Relaxed structures: VFe2Al

In VFe2Al, every Al atom was replaced by Ga, Cd or In. Each began in the structure of VFe2Al, and the atoms and the lattice relaxed within its symmetry.

VFe2Al (Fm-3m), relaxed in LDA (ABINIT):
{"group": "Fm-3m", "cell": {"a": 5.581}, "sites": [["Al", "4a", 0, 0, 0], ["Fe", "8c", 0.25, 0.25, 0.25], ["V", "4b", 0, 0, 0.5]]}

VFe2Ga (Fm-3m), relaxed in LDA (ABINIT):
{"group": "Fm-3m", "cell": {"a": 5.587}, "sites": [["Fe", "8c", 0.25, 0.25, 0.25], ["Ga", "4a", 0, 0, 0], ["V", "4b", 0, 0, 0.5]]}

VFe2Cd (Fm-3m), spin-polarized, unstable to distortion according to a learned potential, relaxed in LDA (ABINIT):
{"group": "Fm-3m", "cell": {"a": 5.82}, "sites": [["Cd", "4a", 0, 0, 0], ["Fe", "8c", 0.25, 0.25, 0.25], ["V", "4b", 0, 0, 0.5]]}

VFe2In (Fm-3m), relaxed in LDA (ABINIT):
{"group": "Fm-3m", "cell": {"a": 5.826}, "sites": [["Fe", "8c", 0.25, 0.25, 0.25], ["In", "4a", 0, 0, 0], ["V", "4b", 0, 0, 0.5]]}

VFe2In (Fm-3m), held on the lattice of VFe2Al, spin-polarized, relaxed in PBEsol (VASP):
{"group": "Fm-3m", "cell": {"a": 5.64}, "sites": [["Fe", "8c", 0.25, 0.25, 0.25], ["In", "4a", 0, 0, 0], ["V", "4b", 0, 0, 0.5]]}

VFe2In (Fm-3m), held on the lattice of VFe2Al, spin-polarized, relaxed in LDA (GPAW):
{"group": "Fm-3m", "cell": {"a": 5.593}, "sites": [["Fe", "8c", 0.25, 0.25, 0.25], ["In", "4a", 0, 0, 0], ["V", "4b", 0, 0, 0.5]]}
